Relaxed structures: Rb2Cd2AsBi

In Rb2Cd2AsBi, every As atom was replaced by P or Sb. Each began in the structure of Rb2Cd2AsBi, and the atoms and the lattice relaxed within its symmetry.

Rb2Cd2AsBi (P4mm), relaxed in PBEsol (VASP):
{"group": "P4mm", "cell": {"a": 4.751, "c": 8.46}, "sites": [["As", "1b", 0.5, 0.5, 0.8565], ["Bi", "1a", 0, 0, 0.4575], ["Cd", "2c", 0, 0.5, 0.6722], ["Rb", "1a", 0, 0, 0.9968], ["Rb", "1b", 0.5, 0.5, 0.3072]]}

Rb2Cd2AsBi (P4mm), relaxed in TPSSh (VASP):
{"group": "P4mm", "cell": {"a": 4.804, "c": 8.634}, "sites": [["As", "1b", 0.5, 0.5, 0.8548], ["Bi", "1a", 0, 0, 0.4606], ["Cd", "2c", 0, 0.5, 0.6715], ["Rb", "1a", 0, 0, 0.9944], ["Rb", "1b", 0.5, 0.5, 0.3096]]}

Rb2Cd2PBi (P4mm), relaxed in PBEsol (VASP):
{"group": "P4mm", "cell": {"a": 4.686, "c": 8.413}, "sites": [["Bi", "1a", 0, 0, 0.4579], ["Cd", "2c", 0, 0.5, 0.6764], ["P", "1b", 0.5, 0.5, 0.8524], ["Rb", "1a", 0, 0, 0.9976], ["Rb", "1b", 0.5, 0.5, 0.3015]]}

Rb2Cd2SbBi (P4mm), relaxed in PBEsol (VASP):
{"group": "P4mm", "cell": {"a": 4.89, "c": 8.561}, "sites": [["Bi", "1a", 0, 0, 0.457], ["Cd", "2c", 0, 0.5, 0.664], ["Rb", "1a", 0, 0, 0.9979], ["Rb", "1b", 0.5, 0.5, 0.3187], ["Sb", "1b", 0.5, 0.5, 0.8607]]}

Rb2Cd2SbBi (P4mm), held on the lattice of Rb2Cd2AsBi, relaxed in r2SCAN (VASP):
{"group": "P4mm", "cell": {"a": 4.816, "c": 8.513}, "sites": [["Bi", "1a", 0, 0, 0.4522], ["Cd", "2c", 0, 0.5, 0.6638], ["Rb", "1a", 0, 0, 0.0067], ["Rb", "1b", 0.5, 0.5, 0.3101], ["Sb", "1b", 0.5, 0.5, 0.8656]]}

Rb2Cd2SbBi (P4mm), held on the lattice of Rb2Cd2AsBi, relaxed in PBEsol (VASP):
{"group": "P4mm", "cell": {"a": 4.762, "c": 8.434}, "sites": [["Bi", "1a", 0, 0, 0.4508], ["Cd", "2c", 0, 0.5, 0.6641], ["Rb", "1a", 0, 0, 0.0051], ["Rb", "1b", 0.5, 0.5, 0.3113], ["Sb", "1b", 0.5, 0.5, 0.867]]}
